Relaxed structures: FePt4

In FePt4, a fraction x of the Pt atoms was replaced by Pd. Every composition used one cell of 5 atoms with 4 of these sites, and the atoms and the lattice relaxed.

FePt4 (I4/m), spin-polarized, relaxed in PBEsol:
{"group": "I4/m", "cell": {"a": 6.116, "c": 3.867}, "sites": [["Fe", "2a", 0, 0, 0], ["Pt", "8h", 0.104, 0.7027, 0.5]]}

FePt4 (I4/m), spin-polarized, relaxed in r2SCAN+rVV10:
{"group": "I4/m", "cell": {"a": 6.132, "c": 3.902}, "sites": [["Fe", "2a", 0, 0, 0], ["Pt", "8h", 0.1042, 0.7021, 0.5]]}

FePt4 (I4/m), spin-polarized, relaxed in HSE12:
{"group": "I4/m", "cell": {"a": 6.101, "c": 4.003}, "sites": [["Fe", "2a", 0, 0, 0], ["Pt", "8h", 0.1089, 0.6982, 0.5]]}

FePt4 (I4/m), spin-polarized, relaxed in HSE06:
{"group": "I4/m", "cell": {"a": 6.124, "c": 3.968}, "sites": [["Fe", "2a", 0, 0, 0], ["Pt", "8h", 0.1071, 0.6996, 0.5]]}

FePdPt3 (Cm), spin-polarized, relaxed in PBEsol:
{"group": "Cm", "cell": {"a": 8.619, "b": 3.86, "c": 6.094, "beta": 134.86}, "sites": [["Fe", "2a", 0.4989, 0.5, 0.9975], ["Pd", "2a", 0.3968, 0, 0.1957], ["Pt", "2a", 0.1032, 0.5, 0.8059], ["Pt", "2a", 0.2039, 0, 0.6006], ["Pt", "2a", 0.2972, 0.5, 0.4003]]}

FePdPt3 (Cm), spin-polarized, relaxed in HSE06:
{"group": "Cm", "cell": {"a": 8.615, "b": 3.972, "c": 6.104, "beta": 134.87}, "sites": [["Fe", "2a", 0.0022, 0, 0.0019], ["Pd", "2a", 0.1074, 0.5, 0.4099], ["Pt", "2a", 0.1987, 0, 0.8043], ["Pt", "2a", 0.2982, 0.5, 0.1906], ["Pt", "2a", 0.3936, 0, 0.5933]]}

FePd2Pt2 (Cm), spin-polarized, relaxed in PBEsol:
{"group": "Cm", "cell": {"a": 8.601, "b": 3.852, "c": 6.084, "beta": 134.86}, "sites": [["Fe", "2a", 0.4968, 0.5, 0.9961], ["Pd", "2a", 0.2986, 0.5, 0.4007], ["Pd", "2a", 0.3976, 0, 0.1956], ["Pt", "2a", 0.1021, 0.5, 0.8051], ["Pt", "2a", 0.2049, 0, 0.6025]]}

FePd2Pt2 (Cm), spin-polarized, relaxed in r2SCAN+rVV10:
{"group": "Cm", "cell": {"a": 8.635, "b": 3.881, "c": 6.107, "beta": 134.91}, "sites": [["Fe", "2a", 0.4968, 0.5, 0.9964], ["Pd", "2a", 0.2995, 0.5, 0.4012], ["Pd", "2a", 0.3974, 0, 0.1961], ["Pt", "2a", 0.1017, 0.5, 0.8045], ["Pt", "2a", 0.2046, 0, 0.6018]]}

FePd2Pt2 (Cm), spin-polarized, relaxed in HSE12:
{"group": "Cm", "cell": {"a": 8.593, "b": 4.014, "c": 6.061, "beta": 134.83}, "sites": [["Fe", "2a", 0.499, 0.5, 0.0034], ["Pd", "2a", 0.1982, 0, 0.8075], ["Pd", "2a", 0.3922, 0, 0.5891], ["Pt", "2a", 0.1084, 0.5, 0.4058], ["Pt", "2a", 0.3021, 0.5, 0.1942]]}

FePd2Pt2 (Cm), spin-polarized, relaxed in HSE06:
{"group": "Cm", "cell": {"a": 8.606, "b": 3.983, "c": 6.078, "beta": 134.88}, "sites": [["Fe", "2a", 0.499, 0.5, 0.0027], ["Pd", "2a", 0.1987, 0, 0.8071], ["Pd", "2a", 0.3934, 0, 0.5911], ["Pt", "2a", 0.1074, 0.5, 0.4045], ["Pt", "2a", 0.3015, 0.5, 0.1947]]}

FePd3Pt (Cm), spin-polarized, relaxed in PBEsol:
{"group": "Cm", "cell": {"a": 8.572, "b": 3.848, "c": 6.063, "beta": 134.71}, "sites": [["Fe", "2a", 0.4986, 0.5, 0.9959], ["Pd", "2a", 0.2025, 0, 0.6004], ["Pd", "2a", 0.2986, 0.5, 0.4004], ["Pd", "2a", 0.3981, 0, 0.196], ["Pt", "2a", 0.1023, 0.5, 0.8072]]}

FePd3Pt (Cm), spin-polarized, relaxed in HSE06:
{"group": "Cm", "cell": {"a": 8.659, "b": 3.863, "c": 6.099, "beta": 133.9}, "sites": [["Fe", "2a", 0.4984, 0.5, 0.9953], ["Pd", "2a", 0.198, 0, 0.5954], ["Pd", "2a", 0.3041, 0.5, 0.4063], ["Pd", "2a", 0.3996, 0, 0.1936], ["Pt", "2a", 0.0999, 0.5, 0.8094]]}

FePd4 (I4/m), spin-polarized, relaxed in r2SCAN+rVV10:
{"group": "I4/m", "cell": {"a": 6.095, "c": 3.858}, "sites": [["Fe", "2a", 0, 0, 0], ["Pd", "8h", 0.1012, 0.7028, 0.5]]}

FePd4 (I4/m), spin-polarized, relaxed in HSE06:
{"group": "I4/m", "cell": {"a": 6.057, "c": 4.01}, "sites": [["Fe", "2a", 0, 0, 0], ["Pd", "8h", 0.105, 0.7004, 0.5]]}
